Relaxed structures: WMoN2

Hydrostatic pressure was applied to WMoN2. The atoms and the lattice relaxed at each pressure.

WMoN2 (P3m1), at 2 GPa, relaxed in PBEsol (Quantum ESPRESSO):
{"group": "P3m1", "cell": {"a": 2.828, "c": 11.391}, "sites": [["Mo", "1a", 0, 0, 0.002], ["Mo", "1a", 0, 0, 0.2487], ["N", "1b", "1/3", "2/3", 0.6308], ["N", "1b", "1/3", "2/3", 0.8695], ["N", "1c", "2/3", "1/3", 0.1281], ["N", "1c", "2/3", "1/3", 0.3714], ["W", "1a", 0, 0, 0.4982], ["W", "1a", 0, 0, 0.7512]]}

WMoN2 (P3m1), at 4 GPa, relaxed in PBEsol (Quantum ESPRESSO):
{"group": "P3m1", "cell": {"a": 2.823, "c": 11.375}, "sites": [["Mo", "1a", 0, 0, 0.0019], ["Mo", "1a", 0, 0, 0.2487], ["N", "1b", "1/3", "2/3", 0.6307], ["N", "1b", "1/3", "2/3", 0.8696], ["N", "1c", "2/3", "1/3", 0.1281], ["N", "1c", "2/3", "1/3", 0.3714], ["W", "1a", 0, 0, 0.4983], ["W", "1a", 0, 0, 0.7512]]}

WMoN2 (P3m1), at 6 GPa, relaxed in PBEsol (Quantum ESPRESSO):
{"group": "P3m1", "cell": {"a": 2.818, "c": 11.359}, "sites": [["Mo", "1a", 0, 0, 0.0019], ["Mo", "1a", 0, 0, 0.2487], ["N", "1b", "1/3", "2/3", 0.6307], ["N", "1b", "1/3", "2/3", 0.8698], ["N", "1c", "2/3", "1/3", 0.1281], ["N", "1c", "2/3", "1/3", 0.3714], ["W", "1a", 0, 0, 0.4983], ["W", "1a", 0, 0, 0.7512]]}
